Eu2Cr2MoSi4 (P21/c)

The starting structure is that of Er2Mo3Si4 (P21/c), with Er replaced by Eu, and the Mo on one of its sites replaced by Cr.

Method
VASP relaxed the atoms and the lattice in PBE+U, with PBE PAW potentials (Si, Cr_pv, Mo_pv, Eu), a 520 eV cutoff, Gaussian smearing of 0.1 eV, U = 6 eV on Eu f and 4×4×4 k-points along the computed cell's own vectors. The spins are collinear and spin–orbit coupling is left out, so no moment has an orbital part. An atom's moment is the part within a sphere round it, so the atoms' moments needn't add up to the cell's. In a test, such moments on V to Ni lay typically 0.2 to 0.4 μB from measured ordered moments. In a test, a search of spin orders like the one below ended with antiparallel spins for three in four known antiferromagnets, and with parallel ones for seven in eight ferromagnets.

Computing times, on virtual CPUs of a shared Intel Xeon server
Method | k-points | Work | Runs | Total CPU time
PBE+U (VASP) | 4×4×4 | 1 cell of 18 atoms, relaxed | 6 | 39 h
A total includes any relaxation, mostly from another method's geometry, and further runs for band edges, spin states, other properties or references, whose cells and meshes can differ.

The PBE+U formation energy is against the pure elements, each relaxed by the same method, and has no fitted corrections. In a test on known compounds, such values lay typically 0.05 eV per atom from measured enthalpies, and over 0.18 in one case of ten. It doesn't show whether the crystal is stable against other compounds.

Structure
The crystal is monoclinic (P21/c). Its 18-atom cell in fractional coordinates:
a, b, c = 7.036, 6.86, 6.875 Å; α, β, γ = 90°, 109.24°, 90°
Si 0.8861 0.5589 0.1032
Si 0.1139 0.0589 0.3968
Si 0.1139 0.4411 0.8968
Si 0.8861 0.9411 0.6032
Si 0.5008 0.137 0.136
Si 0.4992 0.637 0.364
Si 0.4992 0.863 0.864
Si 0.5008 0.363 0.636
Cr 0.7331 0.8372 0.2399
Cr 0.2669 0.3372 0.2601
Cr 0.2669 0.1628 0.7601
Cr 0.7331 0.6628 0.7399
Mo 0.5 0.5 0
Mo 0.5 0 0.5
Eu 0.8235 0.3445 0.4471
Eu 0.1765 0.8445 0.0529
Eu 0.1765 0.6555 0.5529
Eu 0.8235 0.1555 0.9471

Spin moments in μB, in the same order of atoms:
PBE+U: 0.06 0.06 0.06 0.06 0.06 0.06 0.06 0.06 −2.08 −2.08 −2.08 −2.08 −0.19 −0.19 6.68 6.68 6.68 6.68

Results
Net spin moment of the 18-atom cell: PBE+U gives 20.04 μB
Formation energy: PBE+U gives −0.198 eV/atom
Volume: PBE+U gives 17.41 Å³ per atom

In PBE+U the state given has antiparallel spins that don't cancel, and no gap or one of under 0.1 eV. Its spins started with sizes of 3 μB on Cr and 7 μB on Eu. The crystal was first relaxed from a start with the spin of Eu opposed to those of the 3d metals, and two other patterns of signs were then tried at that geometry. The first state is the one given. The nearest other had antiparallel spins that cancel, and lay 2 meV per atom of Cr or Eu above it. So small a difference leaves the true order open. The relaxation kept the symmetry of the atoms and their starting spins. Any distortions of under 0.02 Å were then averaged out.